Relaxed structures: Sc4Zn

Films of Sc4Zn with (101) faces were cut to different thicknesses. Each has the bulk's composition, and bare surfaces. The in-plane lattice was held at the bulk's, and all atoms relaxed.

Sc4Zn (I4/mmm), relaxed in PBEsol:
{"group": "I4/mmm", "cell": {"a": 3.232, "c": 20.649}, "sites": [["Sc", "4e", 0, 0, 0.1957], ["Sc", "4e", 0, 0, 0.4175], ["Zn", "2a", 0, 0, 0]]}

The (101) surface of Sc4Zn (I4/mmm), 6.4 Å film, relaxed in r2SCAN:
10
Lattice="3.2717 0 0 -1.6358 10.6842 0 0 0 18.8449" pbc="T T F"
Sc 1.636 1.658 6.923
Sc 1.636 5.064 6.997
Sc 0 8.304 8.169
Zn 0 0.061 8.427
Sc 0 3.203 9.019
Sc 1.636 5.966 9.826
Zn 1.636 9.109 10.418
Sc 1.636 0.865 10.676
Sc 0 4.105 11.848
Sc 0 7.512 11.922

The (101) surface of Sc4Zn (I4/mmm), 6.4 Å film, relaxed in PBEsol:
10
Lattice="3.2328 0 0 -1.6164 10.4478 0 0 0 18.8449" pbc="T T F"
Sc 1.616 1.661 6.921
Sc 1.616 5.04 7.012
Sc 0 8.057 8.22
Zn 0 0.052 8.413
Sc 0 3.174 8.994
Sc 1.616 5.792 9.851
Zn 1.616 8.914 10.432
Sc 1.616 0.909 10.625
Sc 0 3.926 11.833
Sc 0 7.305 11.924

The (101) surface of Sc4Zn (I4/mmm), 9.6 Å film, relaxed in r2SCAN:
15
Lattice="3.2717 0 0 -1.6358 10.6842 0 0 0 22.0315" pbc="T T F"
Sc 1.636 2.102 6.69
Sc 1.636 5.674 7.281
Zn 1.636 10.547 7.624
Sc 0 3.536 8.853
Sc 0 8.369 8.909
Sc 1.636 0.907 9.676
Sc 1.636 5.867 10.211
Zn 1.636 9.674 11.016
Sc 0 2.798 11.82
Sc 0 7.757 12.356
Sc 1.636 0.295 13.122
Sc 1.636 5.128 13.179
Zn 1.636 8.802 14.408
Sc 0 2.991 14.75
Sc 0 6.562 15.342

The (101) surface of Sc4Zn (I4/mmm), 9.6 Å film, relaxed in PBEsol:
15
Lattice="3.2328 0 0 -1.6164 10.4478 0 0 0 22.0315" pbc="T T F"
Sc 1.616 1.996 6.712
Sc 1.616 5.609 7.307
Zn 1.616 10.226 7.673
Sc 0 3.462 8.812
Sc 0 8.12 8.967
Sc 1.616 0.916 9.682
Sc 1.616 5.684 10.265
Zn 1.616 9.46 11.016
Sc 0 2.789 11.766
Sc 0 7.556 12.35
Sc 1.616 0.352 13.065
Sc 1.616 5.01 13.22
Zn 1.616 8.695 14.359
Sc 0 2.863 14.724
Sc 0 6.476 15.319

The (101) surface of Sc4Zn (I4/mmm), 12.7 Å film, relaxed in r2SCAN:
20
Lattice="3.2717 0 0 -1.6358 10.6842 0 0 0 25.2181" pbc="T T F"
Sc 1.636 2.084 6.687
Sc 1.636 5.627 7.286
Zn 1.636 10.499 7.587
Sc 0 8.261 8.743
Sc 0 3.516 8.849
Sc 1.636 0.862 9.623
Sc 1.636 5.862 10.362
Zn 1.636 9.441 10.769
Sc 0 2.988 11.801
Sc 0 7.838 12.424
Sc 1.636 0.321 12.794
Sc 1.636 5.172 13.417
Zn 1.636 9.402 14.449
Sc 0 2.298 14.856
Sc 0 7.298 15.595
Sc 1.636 4.643 16.369
Sc 0 10.582 16.475
Zn 1.636 8.345 17.631
Sc 0 2.533 17.932
Sc 0 6.076 18.531

The (101) surface of Sc4Zn (I4/mmm), 12.7 Å film, relaxed in PBEsol:
20
Lattice="3.2328 0 0 -1.6164 10.4478 0 0 0 25.2181" pbc="T T F"
Sc 1.616 1.976 6.723
Sc 1.616 5.56 7.315
Zn 1.616 10.197 7.686
Sc 0 3.458 8.812
Sc 0 8.038 8.871
Sc 1.616 0.909 9.672
Sc 1.616 5.671 10.393
Zn 1.616 9.293 10.833
Sc 0 2.958 11.757
Sc 0 7.621 12.403
Sc 1.616 0.358 12.815
Sc 1.616 5.021 13.461
Zn 1.616 9.134 14.385
Sc 0 2.308 14.825
Sc 0 7.07 15.546
Sc 0 10.389 16.347
Sc 1.616 4.52 16.406
Zn 1.616 8.23 17.532
Sc 0 2.419 17.904
Sc 0 6.003 18.495
